Relaxed structures: Zn4Se3Te

In Zn4Se3Te, a fraction x of the Se atoms was replaced by S. Every composition used one cell of 8 atoms with 3 of these sites, and the atoms and the lattice relaxed.

Zn4Se3Te (I-42m), relaxed in r2SCAN (GPAW):
{"group": "I-42m", "cell": {"a": 5.764, "c": 11.512}, "sites": [["Se", "2b", 0, 0, 0.5], ["Se", "4d", 0, 0.5, 0.25], ["Te", "2a", 0, 0, 0], ["Zn", "8i", 0.2387, 0.2387, 0.6294]]}

Zn4Se3Te (I-42m), relaxed in r2SCAN-L (VASP):
{"group": "I-42m", "cell": {"a": 5.794, "c": 11.58}, "sites": [["Se", "2b", 0, 0, 0.5], ["Se", "4d", 0, 0.5, 0.25], ["Te", "2a", 0, 0, 0], ["Zn", "8i", 0.2387, 0.2387, 0.6293]]}

Zn4Se3Te (I-42m), relaxed in HSE06 (VASP):
{"group": "I-42m", "cell": {"a": 5.811, "c": 11.611}, "sites": [["Se", "2b", 0, 0, 0.5], ["Se", "4d", 0, 0.5, 0.25], ["Te", "2a", 0, 0, 0], ["Zn", "8i", 0.2386, 0.2386, 0.6295]]}

Zn4Se2STe (I-42m), relaxed in PBEsol (GPAW):
{"group": "I-42m", "cell": {"a": 5.67, "c": 11.306}, "sites": [["S", "2b", 0, 0, 0.5], ["Se", "4d", 0, 0.5, 0.25], ["Te", "2a", 0, 0, 0], ["Zn", "8i", 0.2302, 0.2302, 0.6261]]}

Zn4Se2STe (I-42m), relaxed in r2SCAN (GPAW):
{"group": "I-42m", "cell": {"a": 5.693, "c": 11.362}, "sites": [["S", "2b", 0, 0, 0.5], ["Se", "4d", 0, 0.5, 0.25], ["Te", "2a", 0, 0, 0], ["Zn", "8i", 0.2304, 0.2304, 0.6262]]}

Zn4Se2STe (I-42m), relaxed in r2SCAN-L (VASP):
{"group": "I-42m", "cell": {"a": 5.718, "c": 11.413}, "sites": [["S", "2b", 0, 0, 0.5], ["Se", "4d", 0, 0.5, 0.25], ["Te", "2a", 0, 0, 0], ["Zn", "8i", 0.2301, 0.2301, 0.6259]]}

Zn4Se2STe (I-42m), relaxed in HSE06 (VASP):
{"group": "I-42m", "cell": {"a": 5.743, "c": 11.456}, "sites": [["S", "2b", 0, 0, 0.5], ["Se", "4d", 0, 0.5, 0.25], ["Te", "2a", 0, 0, 0], ["Zn", "8i", 0.2306, 0.2306, 0.6264]]}

Zn4SeS2Te (I-4), relaxed in PBEsol (GPAW):
{"group": "I-4", "cell": {"a": 5.602, "c": 11.16}, "sites": [["S", "2b", 0, 0, 0.5], ["S", "2d", 0, 0.5, 0.75], ["Se", "2c", 0, 0.5, 0.25], ["Te", "2a", 0, 0, 0], ["Zn", "8g", 0.2218, 0.2391, 0.6294]]}

Zn4SeS2Te (I-4), relaxed in r2SCAN-L (VASP):
{"group": "I-4", "cell": {"a": 5.645, "c": 11.261}, "sites": [["S", "2b", 0, 0, 0.5], ["S", "2d", 0, 0.5, 0.75], ["Se", "2c", 0, 0.5, 0.25], ["Te", "2a", 0, 0, 0], ["Zn", "8g", 0.2216, 0.2391, 0.6295]]}

Zn4S3Te (I-42m), relaxed in r2SCAN-L (VASP):
{"group": "I-42m", "cell": {"a": 5.582, "c": 11.114}, "sites": [["S", "2b", 0, 0, 0.5], ["S", "4d", 0, 0.5, 0.25], ["Te", "2a", 0, 0, 0], ["Zn", "8i", 0.2307, 0.2307, 0.6328]]}

Zn4S3Te (I-42m), relaxed in HSE06 (VASP):
{"group": "I-42m", "cell": {"a": 5.609, "c": 11.174}, "sites": [["S", "2b", 0, 0, 0.5], ["S", "4d", 0, 0.5, 0.25], ["Te", "2a", 0, 0, 0], ["Zn", "8i", 0.231, 0.231, 0.6326]]}
